Relaxed structures: Cd2Ta2O7

Biaxial strain was applied to Cd2Ta2O7 in the (110) plane. Positive strain is tensile. The atoms and the rest of the lattice relaxed, so that the only stress is the imposed one.

Cd2Ta2O7 (Fd-3m), +1.5% biaxial strain in the (110) plane, relaxed in PBEsol (VASP):
{"group": "Imma", "cell": {"a": 7.27, "b": 7.46, "c": 10.55}, "sites": [["Cd", "4a", 0, 0, 0], ["Cd", "4d", 0.25, 0.25, 0.75], ["O", "4e", 0, 0.25, 0.1818], ["O", "4e", 0, 0.25, 0.5655], ["O", "4e", 0, 0.25, 0.8755], ["O", "16j", 0.1931, 0.0593, 0.375], ["Ta", "4b", 0, 0, 0.5], ["Ta", "4c", 0.25, 0.25, 0.25]]}

Cd2Ta2O7 (Fd-3m), +3% biaxial strain in the (110) plane, relaxed in PBEsol (VASP):
{"group": "Imma", "cell": {"a": 7.198, "b": 7.57, "c": 10.706}, "sites": [["Cd", "4a", 0, 0, 0], ["Cd", "4d", 0.25, 0.25, 0.75], ["O", "4e", 0, 0.25, 0.1819], ["O", "4e", 0, 0.25, 0.5632], ["O", "4e", 0, 0.25, 0.8755], ["O", "16j", 0.1931, 0.0617, 0.3752], ["Ta", "4b", 0, 0, 0.5], ["Ta", "4c", 0.25, 0.25, 0.25]]}

Cd2Ta2O7 (Fd-3m), +4.5% biaxial strain in the (110) plane, relaxed in PBEsol (VASP):
{"group": "Imma", "cell": {"a": 7.131, "b": 7.68, "c": 10.862}, "sites": [["Cd", "4a", 0, 0, 0], ["Cd", "4d", 0.25, 0.25, 0.75], ["O", "4e", 0, 0.25, 0.1822], ["O", "4e", 0, 0.25, 0.5613], ["O", "4e", 0, 0.25, 0.875], ["O", "16j", 0.1933, 0.064, 0.3755], ["Ta", "4b", 0, 0, 0.5], ["Ta", "4c", 0.25, 0.25, 0.25]]}

Cd2Ta2O7 (Fd-3m), +4.5% biaxial strain in the (110) plane, other dimensions held, relaxed in PBEsol (VASP):
{"group": "Imma", "cell": {"a": 7.35, "b": 7.68, "c": 10.862}, "sites": [["Cd", "4a", 0, 0, 0], ["Cd", "4d", 0.25, 0.25, 0.75], ["O", "4e", 0, 0.25, 0.187], ["O", "4e", 0, 0.25, 0.561], ["O", "4e", 0, 0.25, 0.8747], ["O", "16j", 0.1903, 0.0647, 0.3757], ["Ta", "4b", 0, 0, 0.5], ["Ta", "4c", 0.25, 0.25, 0.25]]}
